Relaxed structures: Mo4Ni3

In Mo4Ni3, one Mo atom in 16 (15-fold site) was replaced by Cr, Mn or Fe. All runs used one cell of 28 atoms, in which the atoms and the lattice relaxed.

Mo4Ni3 (Cmmm), relaxed in r2SCAN:
{"group": "Cmmm", "cell": {"a": 4.733, "b": 8.192, "c": 4.79}, "sites": [["Mo", "4i", 0, 0.3335, 0], ["Mo", "4k", 0, 0, 0.2397], ["Ni", "2c", 0, 0.5, 0.5], ["Ni", "4f", 0.25, 0.25, 0.5]]}

Mo4Ni3 (Cmmm), relaxed in PBEsol:
{"group": "Cmmm", "cell": {"a": 4.709, "b": 8.153, "c": 4.769}, "sites": [["Mo", "4i", 0, 0.3335, 0], ["Mo", "4k", 0, 0, 0.2399], ["Ni", "2c", 0, 0.5, 0.5], ["Ni", "4f", 0.25, 0.25, 0.5]]}

Mo4Ni3 (Cmmm), relaxed in HSE06:
{"group": "Cmmm", "cell": {"a": 4.718, "b": 8.15, "c": 4.764}, "sites": [["Mo", "4i", 0, 0.3337, 0], ["Mo", "4k", 0, 0, 0.2384], ["Ni", "2c", 0, 0.5, 0.5], ["Ni", "4f", 0.25, 0.25, 0.5]]}

Cr substituting for Mo (15-fold site) in Mo4Ni3 (Cmmm), 1 in 16, spin-polarized, relaxed in r2SCAN:
{"group": "Fmm2", "cell": {"a": 9.459, "b": 9.588, "c": 16.39}, "sites": [["Cr", "4a", 0, 0, 0.8332], ["Mo", "4a", 0, 0, 0.1672], ["Mo", "4a", 0, 0, 0.3337], ["Mo", "4a", 0, 0, 0.6678], ["Mo", "8c", 0, 0.1193, 0.999], ["Mo", "8c", 0, 0.1199, 0.5001], ["Mo", "8d", 0.2489, 0, 0.9157], ["Mo", "8d", 0.2491, 0, 0.5833], ["Mo", "16e", 0.2483, 0.1199, 0.7504], ["Ni", "8b", 0.25, 0.25, 0.4997], ["Ni", "8c", 0, 0.2492, 0.25], ["Ni", "16e", 0.1249, 0.2495, 0.1251], ["Ni", "16e", 0.1254, 0.2496, 0.3751]]}

Cr substituting for Mo (15-fold site) in Mo4Ni3 (Cmmm), 1 in 16, spin-polarized, relaxed in PBEsol:
{"group": "Fmm2", "cell": {"a": 9.395, "b": 9.528, "c": 16.258}, "sites": [["Cr", "4a", 0, 0, 0.8332], ["Mo", "4a", 0, 0, 0.1673], ["Mo", "4a", 0, 0, 0.3338], ["Mo", "4a", 0, 0, 0.6696], ["Mo", "8c", 0, 0.1198, 0.9989], ["Mo", "8c", 0, 0.1198, 0.5002], ["Mo", "8d", 0.2467, 0, 0.9149], ["Mo", "8d", 0.2497, 0, 0.583], ["Mo", "16e", 0.2481, 0.12, 0.7505], ["Ni", "8b", 0.25, 0.25, 0.4997], ["Ni", "8c", 0, 0.25, 0.7503], ["Ni", "16e", 0.1249, 0.2496, 0.875], ["Ni", "16e", 0.1249, 0.2497, 0.125]]}

Cr substituting for Mo (15-fold site) in Mo4Ni3 (Cmmm), 1 in 16, spin-polarized, relaxed in HSE06 (doubtful):
{"group": "Fmm2", "cell": {"a": 9.475, "b": 9.537, "c": 16.43}, "sites": [["Cr", "4a", 0, 0, 0.8325], ["Mo", "4a", 0, 0, 0.1675], ["Mo", "4a", 0, 0, 0.3341], ["Mo", "4a", 0, 0, 0.6675], ["Mo", "8c", 0, 0.1187, 0.9993], ["Mo", "8c", 0, 0.1202, 0.4999], ["Mo", "8d", 0.2467, 0, 0.5828], ["Mo", "8d", 0.2498, 0, 0.4162], ["Mo", "16e", 0.2489, 0.12, 0.7504], ["Ni", "8b", 0.25, 0.25, 0.4999], ["Ni", "8c", 0, 0.2482, 0.25], ["Ni", "16e", 0.1252, 0.2468, 0.1251], ["Ni", "16e", 0.1253, 0.2485, 0.8751]]}

Cr substituting for Mo (15-fold site) in Mo4Ni3 (Cmmm), 1 in 16, spin-polarized, relaxed in HISS (doubtful):
{"group": "Fmm2", "cell": {"a": 9.534, "b": 9.561, "c": 16.409}, "sites": [["Cr", "4a", 0, 0, 0.8299], ["Mo", "4a", 0, 0, 0.1654], ["Mo", "4a", 0, 0, 0.338], ["Mo", "4a", 0, 0, 0.6679], ["Mo", "8c", 0, 0.1189, 0.9986], ["Mo", "8c", 0, 0.1213, 0.4994], ["Mo", "8d", 0.2406, 0, 0.5792], ["Mo", "8d", 0.2462, 0, 0.9183], ["Mo", "16e", 0.2496, 0.1203, 0.2511], ["Ni", "8b", 0.25, 0.25, 0.0008], ["Ni", "8c", 0, 0.2464, 0.2501], ["Ni", "16e", 0.1245, 0.2439, 0.1255], ["Ni", "16e", 0.125, 0.2471, 0.875]]}

Mn substituting for Mo (15-fold site) in Mo4Ni3 (Cmmm), 1 in 16, spin-polarized, relaxed in r2SCAN:
{"group": "Fmm2", "cell": {"a": 9.462, "b": 9.587, "c": 16.394}, "sites": [["Mn", "4a", 0, 0, 0.8333], ["Mo", "4a", 0, 0, 0.1669], ["Mo", "4a", 0, 0, 0.3332], ["Mo", "4a", 0, 0, 0.6668], ["Mo", "8c", 0, 0.1194, 0.9988], ["Mo", "8c", 0, 0.1201, 0.5001], ["Mo", "8d", 0.2496, 0, 0.5835], ["Mo", "8d", 0.2499, 0, 0.9164], ["Mo", "16e", 0.2476, 0.1201, 0.7504], ["Ni", "8b", 0.25, 0.25, 0.4998], ["Ni", "8c", 0, 0.2483, 0.25], ["Ni", "16e", 0.1249, 0.2491, 0.1251], ["Ni", "16e", 0.1254, 0.2489, 0.3751]]}

Mn substituting for Mo (15-fold site) in Mo4Ni3 (Cmmm), 1 in 16, spin-polarized, relaxed in PBEsol:
{"group": "Fmm2", "cell": {"a": 9.391, "b": 9.534, "c": 16.265}, "sites": [["Mn", "4a", 0, 0, 0.8333], ["Mo", "4a", 0, 0, 0.1673], ["Mo", "4a", 0, 0, 0.3336], ["Mo", "4a", 0, 0, 0.6689], ["Mo", "8c", 0, 0.1197, 0.9985], ["Mo", "8c", 0, 0.12, 0.5003], ["Mo", "8d", 0.2474, 0, 0.9152], ["Mo", "8d", 0.2498, 0, 0.5833], ["Mo", "16e", 0.2472, 0.1201, 0.7506], ["Ni", "8b", 0.25, 0.25, 0.4997], ["Ni", "8c", 0, 0.2484, 0.2501], ["Ni", "16e", 0.1248, 0.2496, 0.125], ["Ni", "16e", 0.1252, 0.2488, 0.3751]]}

Mn substituting for Mo (15-fold site) in Mo4Ni3 (Cmmm), 1 in 16, spin-polarized, relaxed in HSE06 (doubtful):
{"group": "Fmm2", "cell": {"a": 9.483, "b": 9.542, "c": 16.441}, "sites": [["Mn", "4a", 0, 0, 0.8331], ["Mo", "4a", 0, 0, 0.1669], ["Mo", "4a", 0, 0, 0.3332], ["Mo", "4a", 0, 0, 0.6661], ["Mo", "8c", 0, 0.1193, 0.9992], ["Mo", "8c", 0, 0.1206, 0.4998], ["Mo", "8d", 0.2473, 0, 0.5832], ["Mo", "8d", 0.2487, 0, 0.4172], ["Mo", "16e", 0.2484, 0.1207, 0.7504], ["Ni", "8b", 0.25, 0.25, 0], ["Ni", "8c", 0, 0.2475, 0.2499], ["Ni", "16e", 0.1252, 0.2491, 0.875], ["Ni", "16e", 0.1254, 0.2466, 0.125]]}

Mn substituting for Mo (15-fold site) in Mo4Ni3 (Cmmm), 1 in 16, spin-polarized, relaxed in HISS (doubtful):
{"group": "Fmm2", "cell": {"a": 9.523, "b": 9.627, "c": 16.48}, "sites": [["Mn", "4a", 0, 0, 0.8337], ["Mo", "4a", 0, 0, 0.164], ["Mo", "4a", 0, 0, 0.3327], ["Mo", "4a", 0, 0, 0.6687], ["Mo", "8c", 0, 0.1191, 0.9999], ["Mo", "8c", 0, 0.1196, 0.4995], ["Mo", "8d", 0.24, 0, 0.5805], ["Mo", "8d", 0.2497, 0, 0.9186], ["Mo", "16e", 0.2498, 0.1201, 0.2509], ["Ni", "8b", 0.25, 0.25, 0.0001], ["Ni", "8c", 0, 0.2466, 0.2499], ["Ni", "16e", 0.1244, 0.2476, 0.8747], ["Ni", "16e", 0.1247, 0.2445, 0.1254]]}

Fe substituting for Mo (15-fold site) in Mo4Ni3 (Cmmm), 1 in 16, spin-polarized, relaxed in r2SCAN:
{"group": "Fmm2", "cell": {"a": 9.482, "b": 9.583, "c": 16.3}, "sites": [["Fe", "4a", 0, 0, 0.8334], ["Mo", "4a", 0, 0, 0.1671], ["Mo", "4a", 0, 0, 0.3335], ["Mo", "4a", 0, 0, 0.6703], ["Mo", "8c", 0, 0.1191, 0.9983], ["Mo", "8c", 0, 0.1198, 0.5005], ["Mo", "8d", 0.2484, 0, 0.9152], ["Mo", "8d", 0.2488, 0, 0.5828], ["Mo", "16e", 0.2473, 0.12, 0.7504], ["Ni", "8b", 0.25, 0.25, 0.4997], ["Ni", "8c", 0, 0.2482, 0.2503], ["Ni", "16e", 0.1249, 0.249, 0.125], ["Ni", "16e", 0.125, 0.2492, 0.3751]]}

Fe substituting for Mo (15-fold site) in Mo4Ni3 (Cmmm), 1 in 16, spin-polarized, relaxed in PBEsol:
{"group": "Fmm2", "cell": {"a": 9.375, "b": 9.537, "c": 16.242}, "sites": [["Fe", "4a", 0, 0, 0.8336], ["Mo", "4a", 0, 0, 0.1678], ["Mo", "4a", 0, 0, 0.3343], ["Mo", "4a", 0, 0, 0.6707], ["Mo", "8c", 0, 0.1197, 0.9982], ["Mo", "8c", 0, 0.1198, 0.5005], ["Mo", "8d", 0.245, 0, 0.9141], ["Mo", "8d", 0.2491, 0, 0.5828], ["Mo", "16e", 0.2465, 0.12, 0.7506], ["Ni", "8b", 0.25, 0.25, 0.4996], ["Ni", "8c", 0, 0.2478, 0.2503], ["Ni", "16e", 0.1248, 0.2493, 0.125], ["Ni", "16e", 0.125, 0.2485, 0.3751]]}

Fe substituting for Mo (15-fold site) in Mo4Ni3 (Cmmm), 1 in 16, spin-polarized, relaxed in HSE06 (doubtful):
{"group": "Fmm2", "cell": {"a": 9.513, "b": 9.549, "c": 16.305}, "sites": [["Fe", "4a", 0, 0, 0.8333], ["Mo", "4a", 0, 0, 0.1668], ["Mo", "4a", 0, 0, 0.3346], ["Mo", "4a", 0, 0, 0.6707], ["Mo", "8c", 0, 0.1187, 0.9986], ["Mo", "8c", 0, 0.1204, 0.5004], ["Mo", "8d", 0.2457, 0, 0.582], ["Mo", "8d", 0.25, 0, 0.9157], ["Mo", "16e", 0.2485, 0.1203, 0.7503], ["Ni", "8b", 0.25, 0.25, 0.4998], ["Ni", "8c", 0, 0.2473, 0.2501], ["Ni", "16e", 0.1251, 0.2493, 0.875], ["Ni", "16e", 0.1252, 0.247, 0.125]]}
